Relaxed structures: KAlSiO4

In KAlSiO4, every K atom was replaced by Na, Rb or Cs. Each began in the structure of KAlSiO4, and the atoms and the lattice relaxed within its symmetry.

NaAlSiO4 (P63), unstable to distortion according to a learned potential, relaxed in r2SCAN (VASP):
{"group": "P6_3", "cell": {"a": 5.037, "c": 8.817}, "sites": [["Al", "2b", "1/3", "2/3", 0.0436], ["Na", "2a", 0, 0, 0.3022], ["O", "2b", "1/3", "2/3", 0.239], ["O", "6c", 0.013, 0.3749, 0.4779], ["Si", "2b", "1/3", "2/3", 0.4222]]}

NaAlSiO4 (P63), unstable to distortion according to a learned potential, relaxed in PBEsol (VASP):
{"group": "P6_3", "cell": {"a": 5.065, "c": 8.857}, "sites": [["Al", "2b", "1/3", "2/3", 0.0431], ["Na", "2a", 0, 0, 0.3052], ["O", "2b", "1/3", "2/3", 0.2384], ["O", "6c", 0.0129, 0.3751, 0.4774], ["Si", "2b", "1/3", "2/3", 0.4217]]}

RbAlSiO4 (P63), relaxed in r2SCAN (VASP):
{"group": "P6_3", "cell": {"a": 5.27, "c": 8.814}, "sites": [["Al", "2b", "1/3", "2/3", 0.0502], ["O", "2b", "1/3", "2/3", 0.2476], ["O", "6c", 0.0139, 0.4128, 0.49], ["Rb", "2a", 0, 0, 0.2413], ["Si", "2b", "1/3", "2/3", 0.4316]]}

RbAlSiO4 (P63), relaxed in PBEsol (VASP):
{"group": "P6_3", "cell": {"a": 5.262, "c": 8.843}, "sites": [["Al", "2b", "1/3", "2/3", 0.0499], ["O", "2b", "1/3", "2/3", 0.2474], ["O", "6c", 0.0139, 0.4063, 0.4899], ["Rb", "2a", 0, 0, 0.2418], ["Si", "2b", "1/3", "2/3", 0.4316]]}

CsAlSiO4 (P63), relaxed in r2SCAN (VASP):
{"group": "P6_3", "cell": {"a": 5.455, "c": 8.82}, "sites": [["Al", "2b", "1/3", "2/3", 0.0503], ["Cs", "2a", 0, 0, 0.2403], ["O", "2b", "1/3", "2/3", 0.2478], ["O", "6c", 0.0128, 0.4582, 0.4901], ["Si", "2b", "1/3", "2/3", 0.4318]]}

CsAlSiO4 (P63), relaxed in PBEsol (VASP):
{"group": "P6_3", "cell": {"a": 5.421, "c": 8.862}, "sites": [["Al", "2b", "1/3", "2/3", 0.0502], ["Cs", "2a", 0, 0, 0.2409], ["O", "2b", "1/3", "2/3", 0.2477], ["O", "6c", 0.013, 0.4408, 0.4901], ["Si", "2b", "1/3", "2/3", 0.4317]]}

RbAlSiO4 (P63), held on the lattice of KAlSiO4, relaxed in r2SCAN (VASP):
{"group": "P6_3", "cell": {"a": 5.151, "c": 8.78}, "sites": [["Al", "2b", "1/3", "2/3", 0.0504], ["O", "2b", "1/3", "2/3", 0.2476], ["O", "6c", 0.0141, 0.3963, 0.49], ["Rb", "2a", 0, 0, 0.2408], ["Si", "2b", "1/3", "2/3", 0.4316]]}

RbAlSiO4 (P63), held on the lattice of KAlSiO4, relaxed in PBEsol (VASP):
{"group": "P6_3", "cell": {"a": 5.158, "c": 8.807}, "sites": [["Al", "2b", "1/3", "2/3", 0.05], ["O", "2b", "1/3", "2/3", 0.2473], ["O", "6c", 0.0142, 0.3921, 0.4901], ["Rb", "2a", 0, 0, 0.2413], ["Si", "2b", "1/3", "2/3", 0.4317]]}
